Relaxed structures: SnO2

Biaxial strain was applied to SnO2 in the (100) plane. Positive strain is tensile. The atoms and the rest of the lattice relaxed, so that the only stress is the imposed one.

SnO2 (I41/amd), -1.5% biaxial strain in the (100) plane, relaxed in PBEsol (VASP):
{"group": "Imma", "cell": {"a": 3.954, "b": 4.053, "c": 10.11}, "sites": [["O", "4e", 0, 0.25, 0.0802], ["O", "4e", 0, 0.25, 0.6708], ["Sn", "4e", 0, 0.25, 0.8766]]}

SnO2 (I41/amd), -3% biaxial strain in the (100) plane, relaxed in PBEsol (VASP):
{"group": "Imma", "cell": {"a": 3.894, "b": 4.091, "c": 9.957}, "sites": [["O", "4e", 0, 0.25, 0.083], ["O", "4e", 0, 0.25, 0.6695], ["Sn", "4e", 0, 0.25, 0.8782]]}

SnO2 (I41/amd), -4.5% biaxial strain in the (100) plane, relaxed in PBEsol (VASP):
{"group": "Imma", "cell": {"a": 3.834, "b": 4.13, "c": 9.803}, "sites": [["O", "4e", 0, 0.25, 0.0861], ["O", "4e", 0, 0.25, 0.6684], ["Sn", "4e", 0, 0.25, 0.88]]}

SnO2 (I41/amd), -4.5% biaxial strain in the (100) plane, other dimensions held, relaxed in PBEsol (VASP):
{"group": "Imma", "cell": {"a": 3.834, "b": 4.015, "c": 9.803}, "sites": [["O", "4e", 0, 0.25, 0.0854], ["O", "4e", 0, 0.25, 0.6677], ["Sn", "4e", 0, 0.25, 0.8783]]}
